Relaxed structures: Al4PSb3

In Al4PSb3, every P atom was replaced by N or As. Each began in the structure of Al4PSb3, and the atoms and the lattice relaxed within its symmetry.

Al4PSb3 (R3m), relaxed in r2SCAN (VASP):
{"group": "R3m", "cell": {"a": 4.246, "c": 41.721}, "sites": [["Al", "3a", 0, 0, 0.0056], ["Al", "3a", 0, 0, 0.2519], ["Al", "3a", 0, 0, 0.4984], ["Al", "3a", 0, 0, 0.7448], ["P", "3a", 0, 0, 0.0625], ["Sb", "3a", 0, 0, 0.3158], ["Sb", "3a", 0, 0, 0.5623], ["Sb", "3a", 0, 0, 0.8088]]}

Al4PSb3 (R3m), relaxed in BLYP (SIESTA):
{"group": "R3m", "cell": {"a": 4.362, "c": 42.738}, "sites": [["Al", "3a", 0, 0, 0.2549], ["Al", "3a", 0, 0, 0.5016], ["Al", "3a", 0, 0, 0.7482], ["Al", "3a", 0, 0, 0.9947], ["P", "3a", 0, 0, 0.9378], ["Sb", "3a", 0, 0, 0.1908], ["Sb", "3a", 0, 0, 0.4375], ["Sb", "3a", 0, 0, 0.6841]]}

Al4NSb3 (Cm), unstable to distortion according to a learned potential, relaxed in r2SCAN (VASP):
{"group": "Cm", "cell": {"a": 7.738, "b": 3.885, "c": 13.911, "beta": 106.08}, "sites": [["Al", "2a", 0.0109, 0.5, 0.2374], ["Al", "2a", 0.0394, 0, 0.9596], ["Al", "2a", 0.4409, 0, 0.7836], ["Al", "2a", 0.4617, 0.5, 0.5112], ["N", "2a", 0.4696, 0.5, 0.8211], ["Sb", "2a", 0.3163, 0, 0.5852], ["Sb", "2a", 0.365, 0.5, 0.3124], ["Sb", "2a", 0.3962, 0, 0.0396]]}

Al4NSb3 (Cm), unstable to distortion according to a learned potential, relaxed in PBEsol (VASP):
{"group": "Cm", "cell": {"a": 7.722, "b": 3.856, "c": 13.93, "beta": 105.63}, "sites": [["Al", "2a", 0.0417, 0, 0.4894], ["Al", "2a", 0.0589, 0.5, 0.2152], ["Al", "2a", 0.4565, 0.5, 0.0416], ["Al", "2a", 0.4883, 0, 0.7633], ["N", "2a", 0.0276, 0, 0.1796], ["Sb", "2a", 0.1019, 0.5, 0.9601], ["Sb", "2a", 0.136, 0, 0.6871], ["Sb", "2a", 0.1891, 0.5, 0.4137]]}

Al4NSb3 (Cm), unstable to distortion according to a learned potential, relaxed in BLYP (SIESTA):
{"group": "Cm", "cell": {"a": 7.961, "b": 3.995, "c": 14.24, "beta": 105.35}, "sites": [["Al", "2a", 0.0426, 0.5, 0.5107], ["Al", "2a", 0.2289, 0.5, 0.2377], ["Al", "2a", 0.3417, 0, 0.7821], ["Al", "2a", 0.427, 0.5, 0.9609], ["N", "2a", 0.3589, 0.5, 0.8232], ["Sb", "2a", 0.1469, 0.5, 0.0401], ["Sb", "2a", 0.2578, 0, 0.5834], ["Sb", "2a", 0.4462, 0, 0.312]]}

Al4AsSb3 (R3m), relaxed in r2SCAN (VASP):
{"group": "R3m", "cell": {"a": 4.285, "c": 42.028}, "sites": [["Al", "3a", 0, 0, 0.0039], ["Al", "3a", 0, 0, 0.2513], ["Al", "3a", 0, 0, 0.4988], ["Al", "3a", 0, 0, 0.7463], ["As", "3a", 0, 0, 0.0626], ["Sb", "3a", 0, 0, 0.3148], ["Sb", "3a", 0, 0, 0.5624], ["Sb", "3a", 0, 0, 0.8099]]}

Al4AsSb3 (started in R3m), relaxed in BLYP (SIESTA):
{"group": "Cm", "cell": {"a": 7.626, "b": 4.403, "c": 14.593, "beta": 100.03}, "sites": [["Al", "2a", 0.0011, 0.5, 0.5034], ["Al", "2a", 0.2488, 0.5, 0.2464], ["Al", "2a", 0.2534, 0, 0.7603], ["Al", "2a", 0.4965, 0.5, 0.9894], ["As", "2a", 0.4376, 0.5, 0.813], ["Sb", "2a", 0.1852, 0.5, 0.0556], ["Sb", "2a", 0.1898, 0, 0.5694], ["Sb", "2a", 0.4375, 0, 0.3125]]}

Al4AsSb3 (Cm), held on the lattice of Al4PSb3, relaxed in r2SCAN (VASP):
{"group": "Cm", "cell": {"a": 7.355, "b": 4.25, "c": 14.112, "beta": 100.03}, "sites": [["Al", "2a", 0.0039, 0, 0.0119], ["Al", "2a", 0.2462, 0.5, 0.2386], ["Al", "2a", 0.2513, 0, 0.754], ["Al", "2a", 0.4988, 0, 0.4964], ["As", "2a", 0.0628, 0, 0.1883], ["Sb", "2a", 0.0623, 0.5, 0.6869], ["Sb", "2a", 0.3098, 0.5, 0.4294], ["Sb", "2a", 0.3148, 0, 0.9444]]}

Al4AsSb3 (Cm), held on the lattice of Al4PSb3, relaxed in PBEsol (VASP):
{"group": "Cm", "cell": {"a": 7.343, "b": 4.24, "c": 14.079, "beta": 100.02}, "sites": [["Al", "2a", 0.004, 0, 0.012], ["Al", "2a", 0.2461, 0.5, 0.2384], ["Al", "2a", 0.2513, 0, 0.754], ["Al", "2a", 0.4988, 0, 0.4964], ["As", "2a", 0.0629, 0, 0.1888], ["Sb", "2a", 0.0623, 0.5, 0.6869], ["Sb", "2a", 0.3097, 0.5, 0.4292], ["Sb", "2a", 0.3148, 0, 0.9444]]}

Al4AsSb3 (Cm), held on the lattice of Al4PSb3, relaxed in BLYP (SIESTA):
{"group": "Cm", "cell": {"a": 7.56, "b": 4.364, "c": 14.462, "beta": 100.1}, "sites": [["Al", "2a", 0.0012, 0.5, 0.5034], ["Al", "2a", 0.2487, 0.5, 0.2464], ["Al", "2a", 0.2534, 0, 0.7605], ["Al", "2a", 0.4964, 0.5, 0.9892], ["As", "2a", 0.4375, 0.5, 0.8126], ["Sb", "2a", 0.1852, 0.5, 0.0557], ["Sb", "2a", 0.19, 0, 0.5696], ["Sb", "2a", 0.4376, 0, 0.3126]]}
